Relaxed structures: HfZrO4

Films of HfZrO4 with (110) faces were cut to different thicknesses. Each has the bulk's composition, and bare surfaces. Indices refer to the conventional cell of the ordered crystal (I41/a). On the tetragonal axes of the simpler crystal in which Zr and Hf aren't told apart, (110) is of the type {100}. The in-plane lattice was held at the bulk's, and all atoms relaxed.

HfZrO4 (I41/a), relaxed in PBE (VASP):
{"group": "I4_1/a", "origin": 2, "cell": {"a": 5.099, "c": 10.509}, "sites": [["Hf", "4a", 0, 0.25, 0.125], ["O", "16f", 0.2482, 0.0014, 0.0279], ["Zr", "4b", 0, 0.25, 0.625]]}

The (110) surface of HfZrO4 (I41/a), 3.6 Å film, relaxed in PBE (VASP):
12
Lattice="6.3739 -0.0084 0 -2.2861 5.9498 0 0 0 14.8936" pbc="T T F"
O 5.198 0.768 6.521
O 3.191 2.148 6.485
O 0.897 3.793 6.485
O -1.111 5.174 6.521
Hf 3.187 -0.004 7.003
Zr -1.143 2.975 6.959
Zr 0 0 7.935
Hf 2.044 2.971 7.891
O 2.04 0.818 8.409
O 0.032 2.199 8.372
O 4.055 3.742 8.372
O 2.048 5.123 8.409

The (110) surface of HfZrO4 (I41/a), 5.4 Å film, relaxed in PBE (VASP):
18
Lattice="6.3739 -0.0084 0 -2.2861 5.9498 0 0 0 16.6979" pbc="T T F"
O 0.734 3.987 5.957
O 2.832 2.058 6.534
Zr -0.891 3.125 6.614
O -1.187 5.333 6.653
Hf 3.105 0.043 6.78
O 5.12 0.899 6.762
O 4.192 3.683 8.165
Zr 6.333 0.02 8.349
O 0.147 2.512 8.331
Hf 2.284 2.805 8.349
O 1.794 4.906 8.367
O 2.146 0.71 8.533
O 5.078 0.838 9.936
Hf 5.158 3.026 9.918
O -1.317 5.144 10.044
Zr 0.85 5.657 10.084
O 3.178 2.561 10.164
O 0.627 3.831 10.741

The (110) surface of HfZrO4 (I41/a), 7.2 Å film, relaxed in PBE (VASP):
24
Lattice="6.3739 -0.0084 0 -2.2861 5.9498 0 0 0 18.5023" pbc="T T F"
O 5.582 0.513 6.408
O 1.282 3.519 6.41
O 3.573 1.893 6.459
O -0.725 4.903 6.46
Zr -0.695 2.668 6.821
Hf 1.345 5.641 6.844
Hf 2.451 2.695 7.909
Zr -1.885 5.67 7.912
O 0.524 1.847 8.191
O 2.542 4.798 8.21
O 2.589 0.426 8.402
O 4.617 3.37 8.399
O 2.658 2.567 10.103
O -1.688 5.52 10.1
O 4.732 1.139 10.293
O 0.377 4.098 10.311
Zr 2.786 0.276 10.59
Hf 4.823 3.242 10.593
Hf 5.93 0.297 11.658
Zr 1.596 3.278 11.681
O 1.626 1.043 12.042
O 3.701 4.044 12.043
O -0.381 2.427 12.092
O 1.693 5.424 12.094
